Relaxed structures: CoNi2CuAl4

One point defect at a time was put into CoNi2CuAl4: Ni-on-Al antisite (next to 6 Al, 4 Cu and 4 Ni); Co-on-Ni antisite (site 1 of 2); Ni vacancy (site 2 of 2). The perfect cell has 32 atoms. Its lattice was held, and the atoms relaxed.

CoNi2CuAl4 (P4mm), spin-polarized, relaxed in r2SCAN:
{"group": "P4mm", "cell": {"a": 2.883, "c": 11.499}, "sites": [["Al", "1a", 0, 0, 0.1255], ["Al", "1a", 0, 0, 0.3639], ["Al", "1a", 0, 0, 0.6328], ["Al", "1a", 0, 0, 0.8779], ["Co", "1b", 0.5, 0.5, 0.2464], ["Cu", "1b", 0.5, 0.5, 0.4977], ["Ni", "1b", 0.5, 0.5, 0.0007], ["Ni", "1b", 0.5, 0.5, 0.7551]]}

A neutral Ni-on-Al antisite (next to 6 Al, 4 Cu and 4 Ni) in CoNi2CuAl4 (P4mm), 32-atom cell, spin-polarized, relaxed in r2SCAN:
{"group": "I4mm", "cell": {"a": 5.765, "c": 22.998}, "sites": [["Al", "2a", 0, 0, 0.0668], ["Al", "2a", 0, 0, 0.1871], ["Al", "2a", 0, 0, 0.3148], ["Al", "2a", 0, 0, 0.5665], ["Al", "2a", 0, 0, 0.687], ["Al", "2a", 0, 0, 0.8115], ["Al", "2a", 0, 0, 0.9339], ["Al", "4b", 0, 0.5, 0.0677], ["Al", "4b", 0, 0.5, 0.187], ["Al", "4b", 0, 0.5, 0.3114], ["Al", "4b", 0, 0.5, 0.4336], ["Co", "8c", 0.2499, 0.2499, 0.1267], ["Cu", "8c", 0.248, 0.248, 0.5001], ["Ni", "2a", 0, 0, 0.4365], ["Ni", "8c", 0.2477, 0.2477, 0.8725], ["Ni", "8c", 0.2487, 0.2487, 0.2498]]}

A neutral Ni-on-Al antisite (next to 6 Al, 4 Cu and 4 Ni) in CoNi2CuAl4 (P4mm), 32-atom cell, spin-polarized, relaxed in PBEsol:
{"group": "I4mm", "cell": {"a": 5.749, "c": 23.012}, "sites": [["Al", "2a", 0, 0, 0.0666], ["Al", "2a", 0, 0, 0.1874], ["Al", "2a", 0, 0, 0.3149], ["Al", "2a", 0, 0, 0.566], ["Al", "2a", 0, 0, 0.6874], ["Al", "2a", 0, 0, 0.8114], ["Al", "2a", 0, 0, 0.9339], ["Al", "4b", 0, 0.5, 0.0675], ["Al", "4b", 0, 0.5, 0.1874], ["Al", "4b", 0, 0.5, 0.3113], ["Al", "4b", 0, 0.5, 0.4337], ["Co", "8c", 0.2499, 0.2499, 0.6267], ["Cu", "8c", 0.2486, 0.2486, 0.5], ["Ni", "2a", 0, 0, 0.4368], ["Ni", "8c", 0.2477, 0.2477, 0.8726], ["Ni", "8c", 0.2485, 0.2485, 0.2497]]}

A neutral Co-on-Ni antisite (site 1 of 2) in CoNi2CuAl4 (P4mm), 32-atom cell, spin-polarized, relaxed in r2SCAN:
{"group": "I4mm", "cell": {"a": 5.765, "c": 22.998}, "sites": [["Al", "8c", 0.2485, 0.2485, 0.9371], ["Al", "8c", 0.2491, 0.2491, 0.0611], ["Al", "8c", 0.2493, 0.2493, 0.6837], ["Al", "8c", 0.2495, 0.2495, 0.318], ["Co", "2a", 0, 0, 0], ["Co", "2a", 0, 0, 0.3775], ["Co", "2a", 0, 0, 0.8759], ["Co", "4b", 0, 0.5, 0.3765], ["Cu", "2a", 0, 0, 0.2506], ["Cu", "2a", 0, 0, 0.7516], ["Cu", "4b", 0, 0.5, 0.2511], ["Ni", "2a", 0, 0, 0.1232], ["Ni", "2a", 0, 0, 0.4995], ["Ni", "2a", 0, 0, 0.6217], ["Ni", "4b", 0, 0.5, 0.1229], ["Ni", "4b", 0, 0.5, 0.4995]]}

A neutral Co-on-Ni antisite (site 1 of 2) in CoNi2CuAl4 (P4mm), 32-atom cell, spin-polarized, relaxed in PBEsol:
{"group": "I4mm", "cell": {"a": 5.749, "c": 23.012}, "sites": [["Al", "8c", 0.2484, 0.2484, 0.0607], ["Al", "8c", 0.2485, 0.2485, 0.9377], ["Al", "8c", 0.2493, 0.2493, 0.318], ["Al", "8c", 0.2493, 0.2493, 0.6837], ["Co", "2a", 0, 0, 0.3779], ["Co", "2a", 0, 0, 0.8767], ["Co", "2a", 0, 0, 0.9996], ["Co", "4b", 0, 0.5, 0.3768], ["Cu", "2a", 0, 0, 0.2507], ["Cu", "2a", 0, 0, 0.7517], ["Cu", "4b", 0, 0.5, 0.2511], ["Ni", "2a", 0, 0, 0.1223], ["Ni", "2a", 0, 0, 0.4995], ["Ni", "2a", 0, 0, 0.6213], ["Ni", "4b", 0, 0.5, 0.1226], ["Ni", "4b", 0, 0.5, 0.4995]]}

A neutral Ni vacancy (site 2 of 2) in CoNi2CuAl4 (P4mm), 32-atom cell, spin-polarized, relaxed in r2SCAN:
{"group": "I4mm", "cell": {"a": 5.765, "c": 22.998}, "sites": [["Al", "8c", 0.2443, 0.2443, 0.0624], ["Al", "8c", 0.2444, 0.2444, 0.1822], ["Al", "8c", 0.2474, 0.2474, 0.818], ["Al", "8c", 0.2486, 0.2486, 0.4375], ["Co", "2a", 0, 0, 0.3752], ["Co", "2a", 0, 0, 0.8777], ["Co", "4b", 0, 0.5, 0.3772], ["Cu", "2a", 0, 0, 0.2525], ["Cu", "2a", 0, 0, 0.7489], ["Cu", "4b", 0, 0.5, 0.2495], ["Ni", "2a", 0, 0, 0.501], ["Ni", "2a", 0, 0, 0.622], ["Ni", "2a", 0, 0, 0.9978], ["Ni", "4b", 0, 0.5, 0.0012], ["Ni", "4b", 0, 0.5, 0.1229]]}

A neutral Ni vacancy (site 2 of 2) in CoNi2CuAl4 (P4mm), 32-atom cell, spin-polarized, relaxed in PBEsol:
{"group": "I4mm", "cell": {"a": 5.749, "c": 23.012}, "sites": [["Al", "8c", 0.2439, 0.2439, 0.1823], ["Al", "8c", 0.2441, 0.2441, 0.0624], ["Al", "8c", 0.247, 0.247, 0.8177], ["Al", "8c", 0.2482, 0.2482, 0.4378], ["Co", "2a", 0, 0, 0.3751], ["Co", "2a", 0, 0, 0.878], ["Co", "4b", 0, 0.5, 0.3772], ["Cu", "2a", 0, 0, 0.2525], ["Cu", "2a", 0, 0, 0.7484], ["Cu", "4b", 0, 0.5, 0.2494], ["Ni", "2a", 0, 0, 0.5011], ["Ni", "2a", 0, 0, 0.6222], ["Ni", "2a", 0, 0, 0.9976], ["Ni", "4b", 0, 0.5, 0.0012], ["Ni", "4b", 0, 0.5, 0.1229]]}
